Relaxed structures: Mg3AgIn12

One point defect at a time was put into Mg3AgIn12: Mg vacancy (site 1 of 2); Ag-on-Mg antisite (site 2 of 2). The perfect cell has 32 atoms. Its lattice was held, and the atoms relaxed.

A neutral Mg vacancy (site 1 of 2) in Mg3AgIn12 (P4/mmm), 32-atom cell, relaxed in r2SCAN:
{"group": "I4/mmm", "cell": {"a": 6.477, "c": 36.588}, "sites": [["Ag", "4e", 0, 0, 0.2492], ["In", "4c", 0, 0.5, 0], ["In", "4d", 0, 0.5, 0.25], ["In", "8g", 0, 0.5, 0.1248], ["In", "16m", 0.2447, 0.2447, 0.0613], ["In", "16m", 0.2487, 0.2487, 0.3112], ["Mg", "2b", 0, 0, 0.5], ["Mg", "4e", 0, 0, 0.1252], ["Mg", "4e", 0, 0, 0.377]]}

A neutral Mg vacancy (site 1 of 2) in Mg3AgIn12 (P4/mmm), 32-atom cell, relaxed in PBEsol:
{"group": "I4/mmm", "cell": {"a": 6.436, "c": 36.33}, "sites": [["Ag", "4e", 0, 0, 0.2496], ["In", "4c", 0, 0.5, 0], ["In", "4d", 0, 0.5, 0.25], ["In", "8g", 0, 0.5, 0.1252], ["In", "16m", 0.2448, 0.2448, 0.0613], ["In", "16m", 0.249, 0.249, 0.3104], ["Mg", "2b", 0, 0, 0.5], ["Mg", "4e", 0, 0, 0.1256], ["Mg", "4e", 0, 0, 0.3764]]}

A neutral Ag-on-Mg antisite (site 2 of 2) in Mg3AgIn12 (P4/mmm), 32-atom cell, relaxed in r2SCAN:
{"group": "I4mm", "cell": {"a": 6.477, "c": 36.588}, "sites": [["Ag", "2a", 0, 0, 0.125], ["Ag", "2a", 0, 0, 0.2502], ["Ag", "2a", 0, 0, 0.7495], ["In", "4b", 0, 0.5, 0.0004], ["In", "4b", 0, 0.5, 0.1259], ["In", "4b", 0, 0.5, 0.2496], ["In", "4b", 0, 0.5, 0.3743], ["In", "8c", 0.2476, 0.2476, 0.1885], ["In", "8c", 0.2479, 0.2479, 0.0638], ["In", "8c", 0.2497, 0.2497, 0.4373], ["In", "8c", 0.2499, 0.2499, 0.8104], ["Mg", "2a", 0, 0, 0.0001], ["Mg", "2a", 0, 0, 0.3745], ["Mg", "2a", 0, 0, 0.5006], ["Mg", "2a", 0, 0, 0.6258], ["Mg", "2a", 0, 0, 0.8742]]}

A neutral Ag-on-Mg antisite (site 2 of 2) in Mg3AgIn12 (P4/mmm), 32-atom cell, relaxed in PBEsol:
{"group": "I4mm", "cell": {"a": 6.436, "c": 36.33}, "sites": [["Ag", "2a", 0, 0, 0.125], ["Ag", "2a", 0, 0, 0.2502], ["Ag", "2a", 0, 0, 0.7493], ["In", "4b", 0, 0.5, 0.0006], ["In", "4b", 0, 0.5, 0.1264], ["In", "4b", 0, 0.5, 0.2493], ["In", "4b", 0, 0.5, 0.3738], ["In", "8c", 0.247, 0.247, 0.1889], ["In", "8c", 0.2475, 0.2475, 0.0644], ["In", "8c", 0.2496, 0.2496, 0.4372], ["In", "8c", 0.2497, 0.2497, 0.8096], ["Mg", "2a", 0, 0, 0.0001], ["Mg", "2a", 0, 0, 0.374], ["Mg", "2a", 0, 0, 0.5009], ["Mg", "2a", 0, 0, 0.6263], ["Mg", "2a", 0, 0, 0.8739]]}
